Computed properties of RbCd2BO3Br2 (R32)

This crystal was derived from RbZn2BO3Br2 (R32) by replacing Zn by Cd.

How was it computed?
Structure relaxed by r2SCAN in our DFT code. Also run on that structure: the hybrid HSE06 (VASP). Relaxed separately: PBEsol (our DFT code).

Computing times, on virtual CPUs of a shared AMD EPYC server
Method | k-points | One run
r2SCAN (our DFT code) | 6×6×6 | 72 s on 1 CPU
PBEsol (our DFT code) | 6×6×6 | 42 s on 1 CPU
r2SCAN+D4 (our DFT code) | 6×6×6 | 39 s on 1 CPU
PBEsol0 (VASP) | 3×3×3 | not given
HSE06 (VASP) | 3×3×3 | not given
HSE06+BSE (VASP) | 5×5×5 | not given
One run is the wall time to compute the 9-atom cell from scratch, at fixed geometry with those k-points, plus any analysis of its bands, orbitals and charges, which differs between methods. The time of a method with +BSE in its name includes its semilocal bands and screening, but not the run whose gap it borrows.

The formation energy's elemental references include the Br2 molecule.

Where are the atoms?
The crystal is trigonal (R32). Its primitive cell in extended XYZ format, in Å:
9
Lattice="5.2712 0 0 -2.6356 -4.565 0 0 3.0433 -10.247" pbc="T T T"
B 2.636 1.522 -5.124
O 4.011 1.522 -5.124
O -0.688 -1.852 -5.124
O 1.948 0.33 -5.124
Cd 2.636 -1.522 -4.221
Cd 0 0 -6.026
Br 2.636 -1.522 -1.632
Br 0 0 -8.615
Rb 0 0 0

Rb has 6 Br at 3.45 Å; Cd has 1 Br at 2.59 and 3 O at 2.17 Å; B has 3 O at 1.38 Å.

What does the calculation predict?
Property | Method and value
Band gap (eV) | r2SCAN gives 3.01, HSE06 gives 4.11, PBEsol gives 2.55
Formation energy (eV/atom) | r2SCAN gives −1.808, PBEsol gives −1.640
Volume per atom (Å³) | r2SCAN gives 27.40, PBEsol gives 26.77
Bulk modulus (GPa) | PBEsol gives 24
Harmonic-mean electron mass (m_e) | r2SCAN gives 0.477, PBEsol gives 0.453
Harmonic-mean hole mass (m_e) | r2SCAN gives 2.19, PBEsol gives 2.12

In r2SCAN the gap is indirect; the valence edge is mainly O p. Excitons were added by the Bethe-Salpeter equation (HSE06+BSE, in VASP), on r2SCAN bands moved rigidly to the gap of HSE06. In tests, such excitons' binding energies lay 10 to 90% above those of published calculations. The ions are held still. In a polar crystal their screening weakens the real binding, at times severalfold if it is well under 1 eV. The equation's k-mesh and limited bands can put its refractive index 5% off, or 10% near the absorption edge. HSE06's gap is often 1 to 3 eV too narrow in a wide-gap crystal, and about 1 eV in a thin film, which puts the excitons too low by as much, and an index up to 15% too high. In HSE06+BSE, the lowest direct exciton's binding energy is 1.15 eV, the lowest bright exciton's energy is 3.66 eV and the mean refractive index at 589 nm is 1.74. The binding energy counts from the smallest direct gap, and that exciton is bright.

What is known of its stability?
At 0 K, r2SCAN finds a vibration that is very soft or unstable, though local-orbital LDA in the program CP2K finds no imaginary vibration at the zone centre.